Relaxed structures: Sb6TeSe3

Biaxial strain was applied to Sb6TeSe3 in the (100) plane. Positive strain is tensile. Indices refer to the conventional cell of the ordered crystal (Pm). The atoms and the rest of the lattice relaxed, so that the only stress is the imposed one.

Sb6TeSe3 (Pm), relaxed in SOGGA (VASP):
{"group": "Pm", "cell": {"a": 7.089, "b": 4.112, "c": 9.825, "beta": 107.42}, "sites": [["Sb", "1a", 0.2123, 0, 0.6018], ["Sb", "1a", 0.8047, 0, 0.4165], ["Sb", "1a", 0.9901, 0, 0.9931], ["Sb", "1b", 0.2899, 0.5, 0.4198], ["Sb", "1b", 0.5028, 0.5, 0.9908], ["Sb", "1b", 0.7053, 0.5, 0.5888], ["Se", "1a", 0.5941, 0, 0.8129], ["Se", "1b", 0.0948, 0.5, 0.8217], ["Se", "1b", 0.8995, 0.5, 0.1688], ["Te", "1a", 0.4068, 0, 0.1859]]}

Sb6TeSe3 (Pm), +1.2% biaxial strain in the (100) plane, relaxed in r2SCAN (VASP):
{"group": "Pm", "cell": {"a": 7.184, "b": 4.228, "c": 10.457, "beta": 108.8}, "sites": [["Sb", "1a", 0.2166, 0, 0.5949], ["Sb", "1a", 0.7992, 0, 0.4259], ["Sb", "1a", 0.9892, 0, 0.9892], ["Sb", "1b", 0.2927, 0.5, 0.4296], ["Sb", "1b", 0.504, 0.5, 0.9929], ["Sb", "1b", 0.7087, 0.5, 0.5853], ["Se", "1a", 0.5863, 0, 0.8229], ["Se", "1b", 0.0883, 0.5, 0.8305], ["Se", "1b", 0.9009, 0.5, 0.1523], ["Te", "1a", 0.4141, 0, 0.1765]]}

Sb6TeSe3 (Pm), +1.2% biaxial strain in the (100) plane, relaxed in PBEsol (VASP):
{"group": "Pm", "cell": {"a": 7.09, "b": 4.2, "c": 10.042, "beta": 107.89}, "sites": [["Sb", "1a", 0.2148, 0, 0.5971], ["Sb", "1a", 0.8014, 0, 0.4217], ["Sb", "1a", 0.99, 0, 0.9921], ["Sb", "1b", 0.2885, 0.5, 0.4202], ["Sb", "1b", 0.5029, 0.5, 0.9916], ["Sb", "1b", 0.7067, 0.5, 0.5893], ["Se", "1a", 0.5903, 0, 0.8167], ["Se", "1b", 0.0909, 0.5, 0.8236], ["Se", "1b", 0.9035, 0.5, 0.1649], ["Te", "1a", 0.4109, 0, 0.1826]]}

Sb6TeSe3 (Pm), +1.2% biaxial strain in the (100) plane, relaxed in SOGGA (VASP):
{"group": "Pm", "cell": {"a": 7.021, "b": 4.161, "c": 9.948, "beta": 107.35}, "sites": [["Sb", "1a", 0.2142, 0, 0.6], ["Sb", "1a", 0.803, 0, 0.4189], ["Sb", "1a", 0.9902, 0, 0.9926], ["Sb", "1b", 0.2881, 0.5, 0.4198], ["Sb", "1b", 0.5025, 0.5, 0.9912], ["Sb", "1b", 0.7063, 0.5, 0.589], ["Se", "1a", 0.5919, 0, 0.815], ["Se", "1b", 0.0924, 0.5, 0.8223], ["Se", "1b", 0.9025, 0.5, 0.1669], ["Te", "1a", 0.4091, 0, 0.1843]]}

Sb6TeSe3 (Pm), +2.4% biaxial strain in the (100) plane, relaxed in r2SCAN (VASP):
{"group": "Pm", "cell": {"a": 7.152, "b": 4.278, "c": 10.578, "beta": 109.0}, "sites": [["Sb", "1a", 0.2176, 0, 0.5948], ["Sb", "1a", 0.7976, 0, 0.4279], ["Sb", "1a", 0.9895, 0, 0.9882], ["Sb", "1b", 0.2909, 0.5, 0.4315], ["Sb", "1b", 0.5048, 0.5, 0.9931], ["Sb", "1b", 0.7093, 0.5, 0.5851], ["Se", "1a", 0.5839, 0, 0.8246], ["Se", "1b", 0.086, 0.5, 0.8315], ["Se", "1b", 0.9037, 0.5, 0.1491], ["Te", "1a", 0.4168, 0, 0.1743]]}

Sb6TeSe3 (Pm), +2.4% biaxial strain in the (100) plane, relaxed in PBEsol (VASP):
{"group": "Pm", "cell": {"a": 7.052, "b": 4.25, "c": 10.159, "beta": 107.98}, "sites": [["Sb", "1a", 0.2161, 0, 0.5948], ["Sb", "1a", 0.7992, 0, 0.425], ["Sb", "1a", 0.9904, 0, 0.9916], ["Sb", "1b", 0.2872, 0.5, 0.4201], ["Sb", "1b", 0.5033, 0.5, 0.9918], ["Sb", "1b", 0.7071, 0.5, 0.5902], ["Se", "1a", 0.5878, 0, 0.8185], ["Se", "1b", 0.0891, 0.5, 0.825], ["Se", "1b", 0.9063, 0.5, 0.1623], ["Te", "1a", 0.4136, 0, 0.1807]]}

Sb6TeSe3 (Pm), +2.4% biaxial strain in the (100) plane, relaxed in SOGGA (VASP):
{"group": "Pm", "cell": {"a": 6.976, "b": 4.21, "c": 10.064, "beta": 107.38}, "sites": [["Sb", "1a", 0.2157, 0, 0.5979], ["Sb", "1a", 0.8014, 0, 0.4217], ["Sb", "1a", 0.9904, 0, 0.9921], ["Sb", "1b", 0.2868, 0.5, 0.4197], ["Sb", "1b", 0.5026, 0.5, 0.9916], ["Sb", "1b", 0.7069, 0.5, 0.5895], ["Se", "1a", 0.5894, 0, 0.8169], ["Se", "1b", 0.0904, 0.5, 0.8233], ["Se", "1b", 0.905, 0.5, 0.1645], ["Te", "1a", 0.4114, 0, 0.1828]]}

Sb6TeSe3 (Pm), +3.6% biaxial strain in the (100) plane, relaxed in r2SCAN (VASP):
{"group": "Pm", "cell": {"a": 7.122, "b": 4.328, "c": 10.704, "beta": 109.23}, "sites": [["Sb", "1a", 0.2183, 0, 0.5948], ["Sb", "1a", 0.7957, 0, 0.43], ["Sb", "1a", 0.9899, 0, 0.987], ["Sb", "1b", 0.2889, 0.5, 0.4336], ["Sb", "1b", 0.5057, 0.5, 0.9932], ["Sb", "1b", 0.7096, 0.5, 0.5848], ["Se", "1a", 0.5819, 0, 0.8264], ["Se", "1b", 0.0838, 0.5, 0.8324], ["Se", "1b", 0.9065, 0.5, 0.1457], ["Te", "1a", 0.4197, 0, 0.1721]]}

Sb6TeSe3 (Pm), +3.6% biaxial strain in the (100) plane, relaxed in PBEsol (VASP):
{"group": "Pm", "cell": {"a": 7.017, "b": 4.3, "c": 10.279, "beta": 108.16}, "sites": [["Sb", "1a", 0.2173, 0, 0.5927], ["Sb", "1a", 0.7969, 0, 0.4287], ["Sb", "1a", 0.991, 0, 0.9907], ["Sb", "1b", 0.2855, 0.5, 0.4202], ["Sb", "1b", 0.5037, 0.5, 0.992], ["Sb", "1b", 0.7068, 0.5, 0.5912], ["Se", "1a", 0.5852, 0, 0.8206], ["Se", "1b", 0.0872, 0.5, 0.8262], ["Se", "1b", 0.9095, 0.5, 0.1588], ["Te", "1a", 0.417, 0, 0.179]]}

Sb6TeSe3 (Pm), +3.6% biaxial strain in the (100) plane, relaxed in SOGGA (VASP):
{"group": "Pm", "cell": {"a": 6.938, "b": 4.26, "c": 10.184, "beta": 107.48}, "sites": [["Sb", "1a", 0.2165, 0, 0.5953], ["Sb", "1a", 0.7984, 0, 0.4257], ["Sb", "1a", 0.9911, 0, 0.9912], ["Sb", "1b", 0.2854, 0.5, 0.4197], ["Sb", "1b", 0.5033, 0.5, 0.9917], ["Sb", "1b", 0.7069, 0.5, 0.5912], ["Se", "1a", 0.5868, 0, 0.8188], ["Se", "1b", 0.0888, 0.5, 0.8246], ["Se", "1b", 0.9083, 0.5, 0.1613], ["Te", "1a", 0.4145, 0, 0.1805]]}

Sb6TeSe3 (Pm), +3.6% biaxial strain in the (100) plane, other dimensions held, relaxed in r2SCAN (VASP):
{"group": "Pm", "cell": {"a": 7.252, "b": 4.328, "c": 10.705, "beta": 109.29}, "sites": [["Sb", "1a", 0.2189, 0, 0.5957], ["Sb", "1a", 0.797, 0, 0.4297], ["Sb", "1a", 0.9878, 0, 0.9846], ["Sb", "1b", 0.2936, 0.5, 0.4367], ["Sb", "1b", 0.5085, 0.5, 0.9945], ["Sb", "1b", 0.7107, 0.5, 0.585], ["Se", "1a", 0.5842, 0, 0.8264], ["Se", "1b", 0.0808, 0.5, 0.8323], ["Se", "1b", 0.8994, 0.5, 0.1432], ["Te", "1a", 0.4191, 0, 0.172]]}

Sb6TeSe3 (Pm), +3.6% biaxial strain in the (100) plane, other dimensions held, relaxed in PBEsol (VASP):
{"group": "Pm", "cell": {"a": 7.167, "b": 4.3, "c": 10.28, "beta": 108.49}, "sites": [["Sb", "1a", 0.2167, 0, 0.5928], ["Sb", "1a", 0.7978, 0, 0.4283], ["Sb", "1a", 0.9903, 0, 0.9904], ["Sb", "1b", 0.2883, 0.5, 0.422], ["Sb", "1b", 0.5043, 0.5, 0.9921], ["Sb", "1b", 0.7071, 0.5, 0.5905], ["Se", "1a", 0.5864, 0, 0.8208], ["Se", "1b", 0.0876, 0.5, 0.8271], ["Se", "1b", 0.9057, 0.5, 0.1574], ["Te", "1a", 0.4158, 0, 0.1786]]}

Sb6TeSe3 (Pm), +3.6% biaxial strain in the (100) plane, other dimensions held, relaxed in SOGGA (VASP):
{"group": "Pm", "cell": {"a": 7.11, "b": 4.26, "c": 10.184, "beta": 108.0}, "sites": [["Sb", "1a", 0.2159, 0, 0.5951], ["Sb", "1a", 0.7991, 0, 0.426], ["Sb", "1a", 0.9904, 0, 0.9909], ["Sb", "1b", 0.2884, 0.5, 0.4213], ["Sb", "1b", 0.5036, 0.5, 0.9916], ["Sb", "1b", 0.7069, 0.5, 0.5908], ["Se", "1a", 0.5881, 0, 0.8191], ["Se", "1b", 0.0895, 0.5, 0.8255], ["Se", "1b", 0.9046, 0.5, 0.1596], ["Te", "1a", 0.4134, 0, 0.1801]]}
